Relaxed structures: Yb3Pd4

One point defect at a time was put into Yb3Pd4: Pd vacancy (site 1 of 3); Yb vacancy. The perfect cell has 28 atoms. Its lattice was held, and the atoms relaxed.

Yb3Pd4 (R-3), relaxed in r2SCAN+D3(BJ)-ATM:
{"group": "R-3", "cell": {"a": 12.961, "c": 5.697}, "sites": [["Pd", "3a", 0, 0, 0], ["Pd", "3b", 0, 0, 0.5], ["Pd", "18f", 0.0518, 0.7841, 0.7176], ["Yb", "18f", 0.0423, 0.8314, 0.2342]]}

A neutral Pd vacancy (site 1 of 3) in Yb3Pd4 (R-3), 28-atom cell, relaxed in r2SCAN (doubtful):
{"group": "R-3", "cell": {"a": 13.017, "c": 11.443}, "sites": [["Pd", "3b", 0, 0, 0.5], ["Pd", "6c", 0, 0, 0.2536], ["Pd", "18f", 0.0497, 0.2686, 0.1418], ["Pd", "18f", 0.055, 0.2699, 0.6427], ["Yb", "18f", 0.0403, 0.2053, 0.8831], ["Yb", "18f", 0.0435, 0.2119, 0.3834]]}

A neutral Pd vacancy (site 1 of 3) in Yb3Pd4 (R-3), 28-atom cell, relaxed in PBEsol:
{"group": "R-3", "cell": {"a": 12.888, "c": 11.333}, "sites": [["Pd", "3b", 0, 0, 0.5], ["Pd", "6c", 0, 0, 0.2545], ["Pd", "18f", 0.0495, 0.269, 0.143], ["Pd", "18f", 0.0561, 0.2695, 0.6436], ["Yb", "18f", 0.0406, 0.2051, 0.8843], ["Yb", "18f", 0.045, 0.2132, 0.3844]]}

A neutral Pd vacancy (site 1 of 3) in Yb3Pd4 (R-3), 28-atom cell, relaxed in r2SCAN+D3(BJ)-ATM:
{"group": "R-3", "cell": {"a": 12.961, "c": 11.394}, "sites": [["Pd", "3b", 0, 0, 0.5], ["Pd", "6c", 0, 0, 0.2531], ["Pd", "18f", 0.0496, 0.2683, 0.1423], ["Pd", "18f", 0.055, 0.2692, 0.6432], ["Yb", "18f", 0.0403, 0.2053, 0.8838], ["Yb", "18f", 0.0439, 0.2123, 0.3838]]}
